Fe2Ni5Pd5 (Pmm2)

Fe2Ni5Pd5 was modelled from FeNi5 (Cmmm) by making a 1 + 1 superlattice of Ni and Pd (100) planes, then rearranging the Pd and Ni atoms into a pattern of space group Pmm2.

Method
The geometry is from r2SCAN (VASP, 450 eV cutoff) under symmetry constraints. Values from PBEsol (VASP) and the machine-learned potential PET-OMat-S follow a separate relaxation.

Computing times, on virtual CPUs of a shared AMD EPYC server
Method | k-points | One run
r2SCAN (VASP) | 9×9×3 | not given
r2SCAN (GPAW) | 9×9×3 | 24 min on 8 CPUs
PBEsol (VASP) | 9×9×3 | not given
PET-OMat-S | n/a | under 1 s on 1 CPU
One run is the wall time to compute the 12-atom cell from scratch, at fixed geometry with those k-points, plus any analysis of its bands, orbitals and charges, which differs between methods.

Bulk Fe2Ni5Pd5 (Pmm2 order with 67% unlike pairs) was computed with parallel spins. At its relaxed geometry under PBEsol, one antiparallel start ends about 40 meV per magnetic atom higher, and no other order was tried.

Structure
The crystal is orthorhombic (Pmm2). Its primitive cell in fractional coordinates:
a, b, c = 3.689, 3.708, 11.203 Å; α, β, γ = 90°, 90°, 90°
Fe 0 0 0.0002
Fe 0.5 0 0.5001
Pd 0 0.5 0.5
Pd 0 0 0.3304
Pd 0 0.5 0.159
Pd 0.5 0.5 0.6719
Pd 0 0.5 0.8416
Ni 0.5 0.5 0.0002
Ni 0.5 0 0.8457
Ni 0 0 0.6673
Ni 0.5 0 0.1544
Ni 0.5 0.5 0.3292

Properties
Property | r2SCAN | PBEsol | PET-OMat-S
Formation energy (eV/atom) | −0.068 | −0.032 | −0.043
Spin moment per atom (μB) | 0.99 | 0.93 | n/a
Volume per atom (Å³) | 12.77 | 12.43 | 12.97
Bulk modulus (GPa) | n/a | n/a | 144

It has no band gap in r2SCAN, and the states at the Fermi level are mainly Ni d and Pd d.

Stability
At 0 K, PET-OMat-S finds no imaginary vibration in a supercell of 48 atoms. In r2SCAN another ordering, of space group Pmmm, lies 3 meV/atom lower.